Crystal record: Cd3Zn2Te5 (R3m)

The starting structure is that of CdTe (F-43m), with 2/5 of the Cd replaced by Zn in one ordered arrangement.

Method
The geometry is from r2SCAN (VASP, 450 eV cutoff) under symmetry constraints. Values from PBEsol (VASP) and the machine-learned potential SevenNet-l3i5 follow a separate relaxation.

Computing times, on virtual CPUs of a shared Intel Xeon server
Method | k-points | One run
r2SCAN (VASP) | 7×7×7 | 3.1 min on 12 CPUs
PBEsol (VASP) | 7×7×7 | 3.1 min on 6 CPUs
SevenNet-l3i5 | n/a | under 1 s on 1 CPU
One run is the wall time to compute the 10-atom cell from scratch, at fixed geometry with those k-points, plus any analysis of its bands, orbitals and charges, which differs between methods.

Spin-orbit coupling is left out of the properties listed below, though the crystal holds Te.

Properties
Property | Method and value
Band gap (eV) | r2SCAN gives 1.19, PBEsol gives 0.68
Formation energy (eV/atom) | r2SCAN gives −0.545, PBEsol gives −0.369, SevenNet-l3i5 gives −0.462
Volume per atom (Å³) | r2SCAN gives 32.52, PBEsol gives 31.66, SevenNet-l3i5 gives 33.62
Bulk modulus (GPa) | SevenNet-l3i5 gives 37
Harmonic-mean electron mass (m_e) | r2SCAN gives 0.097, PBEsol gives 0.064
Harmonic-mean hole mass (m_e) | r2SCAN gives 0.24, PBEsol gives 0.17

In r2SCAN the gap is direct; the valence edge is mainly Te p; the conduction edge is mainly Te s, Zn s and Cd s.

Experiment
The measured band gap is 1.842 eV at 4 K (Kosyak et al., 2016; on samples of about this composition whose sites are disordered), while r2SCAN gives 1.19 eV.

Stability
At 0 K, SevenNet-l3i5 finds no imaginary vibration in a supercell of 40 atoms.

Structure
The crystal is trigonal, R3m (No. 160, hexagonal axes), with a = 4.502 Å, c = 55.579 Å. Its sites are Zn 3a (0, 0, 0.1978), 3a (0, 0, 0.8025); Cd 3a (0, 0, 0.9996), 3a (0, 0, 0.5964), 3a (0, 0, 0.4027); Te 3a (0, 0, 0.9488), 3a (0, 0, 0.5455), 3a (0, 0, 0.1501), 3a (0, 0, 0.7549), 3a (0, 0, 0.3519).